ZrTeFI (R3m)

This crystal was modelled from ZrTeHI (R3m) by replacing H by F.

Method
We optimised the atoms and lattice with plane-wave r2SCAN+D3(BJ) in our DFT code, keeping the symmetry. For comparison we relaxed it with the hybrid HSE06+D3(BJ) (our DFT code) and rVV10 (our DFT code).

Computing times, on virtual CPUs of a shared AMD EPYC server
Method | k-points | One run
r2SCAN+D3(BJ) (our DFT code) | 8×8×8 | 38 s on 1 CPU
r2SCAN+D3(BJ) (GPAW) | 8×8×8 | not given
rVV10 (our DFT code) | 8×8×8 | 31 s on 1 CPU
r2SCAN+rVV10+SOC (our DFT code) | 8×8×8 | 79 s on 1 CPU
HLE17 (VASP) | 8×8×8 | not given
HISS (our DFT code) | 4×4×4 | 44 s on 1 CPU
HSE06+D3(BJ) (our DFT code) | 4×4×4 | 35 s on 1 CPU
One run is the wall time to compute the 4-atom cell from scratch, at fixed geometry with those k-points, plus any analysis of its bands, orbitals and charges, which differs between methods. Semilocal runs correct the energies, forces and stresses of HISS (our DFT code) and HSE06+D3(BJ) (our DFT code) for a coarse k-mesh, and a single run's time leaves them out.

Spin-orbit coupling is left out of the properties listed below, though the crystal holds I and Te. The formation energy's elemental references include the I2 molecule. HSE06+D3(BJ) (our DFT code): In tests on layered crystals, this functional made a layer's own lattice about 1% too small, and put the layers about 3% too close. The HSE06+D3(BJ) k-mesh is coarse, which can put its gap about 0.05 eV off.

Structure
The crystal is trigonal (R3m). Its primitive cell in JSON:
{"lattice_angstrom": [[-3.9391, 0.0, 0.0], [1.9696, -3.4114, 0.0], [1.9696, 1.1371, 7.5068]], "species": ["F", "Zr", "Te", "I"], "fractional": [[0.3266, 0.6633, 0.9899], [0.0047, 0.0024, 0.0071], [0.8406, 0.4203, 0.2608], [0.4793, 0.2397, 0.719]]}

Stability
At 0 K, rVV10 finds no imaginary vibration at the zone centre.

Properties
Property | Method and value
Band gap (eV) | r2SCAN+D3(BJ) gives 0.97, HSE06+D3(BJ) gives 1.28, rVV10 gives 0.70
Formation energy (eV/atom) | r2SCAN+D3(BJ) gives −1.951, HSE06+D3(BJ) gives −1.906, rVV10 gives −1.808
Volume per atom (Å³) | r2SCAN+D3(BJ) gives 25.22, HSE06+D3(BJ) gives 23.57, rVV10 gives 25.73
Bulk modulus (GPa) | r2SCAN+D3(BJ) gives 35, rVV10 gives 38

In r2SCAN+D3(BJ) the gap is direct; the valence edge is mainly Te p and Zr d; the conduction edge is mainly Zr d. The hybrid HISS in our DFT code disagrees on the band gap, giving 1.68 eV.